Relaxed structures: Li2ZrF6

In Li2ZrF6, every Li atom was replaced by K or Ag. Each began in the structure of Li2ZrF6, and the atoms and the lattice relaxed within its symmetry.

Li2ZrF6 (P-31m), relaxed in MS0 (VASP):
{"group": "P-31m", "cell": {"a": 4.934, "c": 4.64}, "sites": [["F", "6k", 0, 0.3315, 0.2419], ["Li", "2c", "1/3", "2/3", 0], ["Zr", "1b", 0, 0, 0.5]]}

Li2ZrF6 (P-31m), relaxed in B1WC (VASP):
{"group": "P-31m", "cell": {"a": 4.951, "c": 4.627}, "sites": [["F", "6k", 0, 0.3286, 0.2435], ["Li", "2c", "1/3", "2/3", 0], ["Zr", "1b", 0, 0, 0.5]]}

K2ZrF6 (P-31m), relaxed in PBEsol (our DFT code):
{"group": "P-31m", "cell": {"a": 6.142, "c": 4.992}, "sites": [["F", "6k", 0, 0.2709, 0.2716], ["K", "2c", "1/3", "2/3", 0], ["Zr", "1b", 0, 0, 0.5]]}

K2ZrF6 (P-31m), relaxed in r2SCAN+D3(BJ)-ATM (our DFT code):
{"group": "P-31m", "cell": {"a": 6.135, "c": 4.956}, "sites": [["F", "6k", 0, 0.2719, 0.2702], ["K", "2c", "1/3", "2/3", 0], ["Zr", "1b", 0, 0, 0.5]]}

K2ZrF6 (P-31m), relaxed in HSE06 (our DFT code):
{"group": "P-31m", "cell": {"a": 6.181, "c": 5.057}, "sites": [["F", "6k", 0, 0.2688, 0.2741], ["K", "2c", "1/3", "2/3", 0], ["Zr", "1b", 0, 0, 0.5]]}

Ag2ZrF6 (P-31m), relaxed in PBEsol (our DFT code) (doubtful: two programs disagree under PBEsol):
{"group": "P-31m", "cell": {"a": 5.54, "c": 5.267}, "sites": [["Ag", "2c", "1/3", "2/3", 0], ["F", "6k", 0, 0.2948, 0.276], ["Zr", "1b", 0, 0, 0.5]]}

Ag2ZrF6 (P-31m), relaxed in r2SCAN+D3(BJ)-ATM (our DFT code):
{"group": "P-31m", "cell": {"a": 5.511, "c": 5.311}, "sites": [["Ag", "2c", "1/3", "2/3", 0], ["F", "6k", 0, 0.2968, 0.2777], ["Zr", "1b", 0, 0, 0.5]]}

Ag2ZrF6 (P-31m), relaxed in MS0 (VASP):
{"group": "P-31m", "cell": {"a": 5.677, "c": 5.173}, "sites": [["Ag", "2c", "1/3", "2/3", 0], ["F", "6k", 0, 0.29, 0.2728], ["Zr", "1b", 0, 0, 0.5]]}

Ag2ZrF6 (P-31m), relaxed in B1WC (VASP):
{"group": "P-31m", "cell": {"a": 5.615, "c": 5.131}, "sites": [["Ag", "2c", "1/3", "2/3", 0], ["F", "6k", 0, 0.2909, 0.2718], ["Zr", "1b", 0, 0, 0.5]]}

Ag2ZrF6 (P-31m), relaxed in HSE06 (our DFT code):
{"group": "P-31m", "cell": {"a": 5.789, "c": 5.09}, "sites": [["Ag", "2c", "1/3", "2/3", 0], ["F", "6k", 0, 0.2841, 0.2713], ["Zr", "1b", 0, 0, 0.5]]}
